Computed properties of Ta2NbCrP4 (Pmm2)

This crystal was derived from TaNbN2 (Imm2; itself made from NbN by substitution) by replacing N by P, then making a 1 + 1 superlattice of Nb and Cr (010) planes ({0001} on the underlying hexagonal axes).

Method
VASP relaxed the cell in PBE, with PBE PAW potentials (P, Cr_pv, Nb_sv, Ta_pv), a 500 eV cutoff, Gaussian smearing of 0.1 eV. A copy was also relaxed with the machine-learned potential PET-OMat-S.

Computing times, on virtual CPUs of a shared server
Method | k-points | One run
PBE (VASP) | 12×7×6 | not given
r2SCAN (GPAW) | 12×7×6 | 3.2 min on 8 CPUs
PET-OMat-S | n/a | under 1 s on 1 CPU
One run is the wall time to compute the 8-atom cell from scratch, at fixed geometry with those k-points, plus any analysis of its bands, orbitals and charges, which differs between methods.

The density of states is a broadened average over interpolated bands, and can be 20% or more from the value at the Fermi level itself. The properties listed below are for a state with no moment on Cr. The formation energy's elemental references include orthorhombic P.

Structure
The crystal is orthorhombic (Pmm2). Its primitive cell in JSON:
{"lattice_angstrom": [[3.2804, 0.0, 0.0], [0.0, 5.6714, 0.0], [0.0, 0.0, 6.5108]], "species": ["P", "P", "P", "P", "Cr", "Nb", "Ta", "Ta"], "fractional": [[0.0, 0.6763, 0.2369], [0.5, 0.1576, 0.7565], [0.5, 0.1576, 0.2435], [0.0, 0.6763, 0.7631], [0.5, 0.8348, 0.0], [0.0, 0.3334, 0.5], [0.0, 0.3327, 0.0], [0.5, 0.8313, 0.5]]}

Properties
Formation energy (eV/atom): PBE gives −0.793, PET-OMat-S gives −0.763
Volume per atom (Å³): PBE gives 15.14, PET-OMat-S gives 15.19
Bulk modulus (GPa): PET-OMat-S gives 185
Density of states within 0.4 eV of E_F (states/eV per atom): PBE gives 0.41

It has no band gap in PBE, and the states at the Fermi level are mainly Cr d and Ta d.

Stability
At 0 K, PET-OMat-S finds no imaginary vibration in a supercell of 16 atoms.